Monoclinic Mg2ScGa3O8 from first principles

The starting structure is that of MgScAlO4 (R3m), with Al replaced by Ga and half of the Sc replaced by Ga in one ordered arrangement.

How was it computed?
VASP relaxed the cell in PBE, with PBE PAW potentials (O, Mg, Sc_sv, Ga_d), a 520 eV cutoff, Gaussian smearing of 0.02 eV. That geometry also served for r2SCAN (VASP). A copy was also relaxed with the machine-learned potential MACE-MPA-0+D3(BJ).

Computing times, on virtual CPUs of a shared server
Method | k-points | One run
PBE (VASP) | 8×5×8 | 3.1 min on 4 CPUs
r2SCAN (VASP) | 8×5×8 | 4.7 min on 6 CPUs
MACE-MPA-0+D3(BJ) | n/a | under 1 s on 1 CPU
One run is the wall time to compute the 14-atom cell from scratch, at fixed geometry with those k-points, plus any analysis of its bands, orbitals and charges, which differs between methods.

What does the calculation predict?
Property | PBE | MACE-MPA-0+D3(BJ) | r2SCAN
Band gap (eV) | 2.51 | n/a | 3.07
Formation energy (eV/atom) | −2.352 | −2.575 | n/a
Volume per atom (Å³) | 11.33 | 11.07 | n/a
Bulk modulus (GPa) | n/a | 162 | n/a

In PBE the gap is nearly direct; the valence edge is mainly O p; the conduction edge is mainly Ga s and O s.

What is known of its stability?
At 0 K, MACE-MPA-0+D3(BJ) finds no imaginary vibration in a supercell of 28 atoms.

Where are the atoms?
data_Mg2ScGa3O8
_symmetry_space_group_name_H-M 'Cm'
_symmetry_Int_Tables_number 8
_cell_length_a 17.052
_cell_length_b 3.285
_cell_length_c 5.7
_cell_angle_alpha 90
_cell_angle_beta 96.38
_cell_angle_gamma 90
loop_
_atom_site_label
_atom_site_fract_x
_atom_site_fract_y
_atom_site_fract_z
O1 0.1881 0 0.064
O2 0.2972 0 0.4384
O3 0.4443 0 0.1398
O4 0.0622 0 0.3337
O5 0.6721 0 0.5586
O6 0.7966 0 0.9256
O7 0.9495 0 0.6568
O8 0.5632 0 0.8728
Mg1 0.3258 0 0.1061
Mg2 0.8324 0 0.6129
Sc1 0.5097 0 0.5018
Ga1 0.1795 0 0.3914
Ga2 0.0015 0 0.0018
Ga3 0.6789 0 0.8966